Hexagonal HfNbRh6 from first principles

HfNbRh6 was built from TiNbRh6 (P-6m2) by replacing Ti by Hf.

Method
The geometry is from r2SCAN (our DFT code, 500 eV cutoff) under symmetry constraints. Values from the hybrid HSE06 (our DFT code) and PBEsol (our DFT code) follow a separate relaxation.

Computing times, on virtual CPUs of a shared AMD EPYC server
Method | k-points | One run
r2SCAN (our DFT code) | 9×9×9 | 82 s on 1 CPU
PBEsol (our DFT code) | 9×9×9 | 66 s on 1 CPU
TM (VASP) | 9×9×9 | not given
r2SCAN+SOC (our DFT code) | 9×9×9 | 1.7 min on 4 CPUs
HSE06 (our DFT code) | 7×7×7 | 45 s on 8 CPUs
HISS (our DFT code) | 7×7×7 | 47 s on 8 CPUs
One run is the wall time to compute the 8-atom cell from scratch, at fixed geometry with those k-points, plus any analysis of its bands, orbitals and charges, which differs between methods.

The resistivity is only the part that phonons cause in a perfect, ordered crystal, by the Boltzmann equation with harmonic phonons and no thermal expansion. In tests, half of 74 compounds measured 1.1 to 2 times r2SCAN's value, or 1.2 to 2.1 times PBEsol's, in part from their defects. A quarter measured more, carbides often several times as much, and a few about a third less than was computed. Spin-orbit coupling is left out, and can matter with Hf: in tests with Ta, W, Re, Ir and Pt, leaving it out put the resistivity 4 to 36% low. The mean over directions is the inverse of the mean conductivity, and is near a polycrystal's value. HSE06 tends to make a metal's bands too wide and its moments too large, so a GGA is often nearer to measurement.

Structure
data_HfNbRh6
_symmetry_space_group_name_H-M 'P-6m2'
_symmetry_Int_Tables_number 187
_cell_length_a 5.549
_cell_length_b 5.549
_cell_length_c 4.43
_cell_angle_alpha 90
_cell_angle_beta 90
_cell_angle_gamma 120
loop_
_atom_site_label
_atom_site_fract_x
_atom_site_fract_y
_atom_site_fract_z
Hf1 0.6667 0.3333 0
Nb1 0 0 0.5
Rh1 0.1686 0.3372 0
Rh2 0.0092 0.5046 0.5

Properties
Property | r2SCAN | HSE06 | PBEsol
Formation energy (eV/atom) | −0.648 | −0.774 | −0.610
Volume per atom (Å³) | 14.76 | 14.57 | 14.52
Resistivity from phonons at 300 K (mean over directions), in μΩ cm | 20.4 | n/a | 18.5
Bulk modulus (GPa) | n/a | n/a | 261

It has no band gap in r2SCAN, and the states at the Fermi level are mainly Rh d. It has none in HSE06 or HISS either.

Stability
At 0 K, r2SCAN finds no imaginary vibration in a supercell of 96 atoms.